Ni5AgP (P4/mmm)

This crystal was derived from Pd5GaP (P4/mmm) by replacing Pd by Ni, then replacing Ga by Ag.

r2SCAN: meta-GGA DFT (our DFT code), gave the structure
HSE06: hybrid DFT (our DFT code), relaxed for itself
PBEsol: plane-wave DFT (our DFT code), relaxed for itself
PET-OMat-S: machine-learned potential, relaxed for itself

Computing times, on virtual CPUs of a shared AMD EPYC server
Method | k-points | One run
r2SCAN (our DFT code) | 11×11×6 | 51 s on 1 CPU
r2SCAN (VASP) | 11×11×6 | not given
PBEsol (our DFT code) | 11×11×6 | 35 s on 1 CPU
TM (VASP) | 11×11×6 | not given
r2SCAN+rVV10 (our DFT code) | 11×11×6 | 27 s on 1 CPU
HSE06 (our DFT code) | 9×9×5 | 35 s on 6 CPUs
HSE12s (our DFT code) | 9×9×5 | 38 s on 6 CPUs
PET-OMat-S | n/a | under 1 s on 1 CPU
PBEsol+DMFT (w2dynamics) | 14×14×8 | not given
One run is the wall time to compute the 7-atom cell from scratch, at fixed geometry with those k-points, plus any analysis of its bands, orbitals and charges, which differs between methods. DMFT's k-points and times are for primitive cells, which can have fewer atoms, and one run covers its bands and all the iterations of its loop.

The properties listed below are for a state with no moment on Ni. The formation energy's elemental references include orthorhombic P. HSE06 tends to make a metal's bands too wide and its moments too large, so a GGA is often nearer to measurement. The density of states is a broadened average over interpolated bands, and can be 20% or more from the value at the Fermi level itself.

data_Ni5AgP
_symmetry_space_group_name_H-M 'P4/mmm'
_symmetry_Int_Tables_number 123
_cell_length_a 3.613
_cell_length_b 3.613
_cell_length_c 6.355
_cell_angle_alpha 90
_cell_angle_beta 90
_cell_angle_gamma 90
loop_
_atom_site_label
_atom_site_fract_x
_atom_site_fract_y
_atom_site_fract_z
P1 0 0 0.5
Ag1 0.5 0.5 0
Ni1 0 0 0
Ni2 0 0.5 0.2986

At 0 K, PBEsol finds no imaginary vibration at the zone centre.

Property | r2SCAN | HSE06 | PBEsol | PET-OMat-S
Formation energy (eV/atom) | −0.085 | −0.053 | −0.150 | −0.122
Volume per atom (Å³) | 11.85 | 11.88 | 11.71 | 12.17
Bulk modulus (GPa) | n/a | 180 | 199 | 170
Density of states at E_F (states/eV per atom) | 0.94 | 0.47 | 0.91 | n/a
Shear modulus (GPa) | n/a | 63 | 71 | 61
Debye temperature from elasticity (K) | n/a | 396 | 420 | 391
Highest phonon at Γ (cm⁻¹) | n/a | 385 | 388 | 375

It has no band gap in r2SCAN, and the states at the Fermi level are mainly Ni d. It has none in HSE06 or HSE12s either. Dynamical mean-field theory (PBEsol+DMFT in w2dynamics; U = 8.5 eV and J = 0.93 eV on Ni d; a static U of 2 eV on P p) describes the paramagnet at 600 K. Such results depend on U and J, and some true Mott insulators stay metals. The paramagnet is a Fermi liquid. It has a mass enhancement of 1.8 and no large unscreened d moment.